SrCaLa2Pt8 (C2/m)

This crystal was derived from CaLaAu4 (Imm2) by replacing Au by Pt, then replacing 50% of the Ca by Sr in an ordered pattern.

How was it computed?
Our DFT code relaxed the cell in r2SCAN, with our DFT code's soft PAW datasets, plane waves to 500 eV, Gaussian smearing of 0.1 eV. A copy was also relaxed with the hybrid HSE06 (our DFT code) and PBEsol (our DFT code).

Computing times, on virtual CPUs of a shared AMD EPYC server
Method | k-points | One run
r2SCAN (our DFT code) | 6×6×6 | 96 s on 2 CPUs
PBEsol (our DFT code) | 6×6×6 | 2.4 min on 1 CPU
r2SCAN+SOC (our DFT code) | 6×6×6 | 1.9 min on 8 CPUs
HSE06 (our DFT code) | 6×6×6 | 95 s on 16 CPUs
HISS (our DFT code) | 6×6×6 | 1.7 min on 16 CPUs
One run is the wall time to compute the 12-atom cell from scratch, at fixed geometry with those k-points, plus any analysis of its bands, orbitals and charges, which differs between methods.

HSE06 tends to make a metal's bands too wide and its moments too large, so a GGA is often nearer to measurement. The density of states is a broadened average over interpolated bands, and can be 20% or more from the value at the Fermi level itself.

Where are the atoms?
{"space_group": "C2/m (No. 12)", "abc_angstrom": [8.821, 8.185, 8.731], "angles": [90, 119.71, 90], "sites": [["Sr", "2a", 0, 0, 0], ["Ca", "2c", 0, 0, 0.5], ["La", "2d", 0, 0.5, 0.5], ["La", "2b", 0, 0.5, 0], ["Pt", "8j", 0.1653, 0.2527, 0.3336], ["Pt", "8j", 0.3347, 0.2519, 0.1684]]}

What does the calculation predict?
Formation energy (eV/atom): r2SCAN gives −0.983, HSE06 gives −0.963, PBEsol gives −0.800
Volume per atom (Å³): r2SCAN gives 22.81, HSE06 gives 22.80, PBEsol gives 22.19
Bulk modulus (GPa): PBEsol gives 106
Density of states within 0.4 eV of E_F (states/eV per atom): r2SCAN gives 0.62, HSE06 gives 0.52, PBEsol gives 0.65

It has no band gap in r2SCAN, and the states at the Fermi level are mainly Pt d. It has none in HSE06 or HISS either. Local-orbital vdW-DF2 in the program SIESTA disagrees on the volume per atom, giving 25.09 Å³. The machine-learned potential SevenNet-0 disagrees on the bulk modulus, giving 69 GPa.

What is known of its stability?
At 0 K, r2SCAN finds no imaginary vibration at the zone centre, though the machine-learned potential SevenNet-0 finds it unstable, with imaginary vibration at the zone centre (down to 41i cm⁻¹).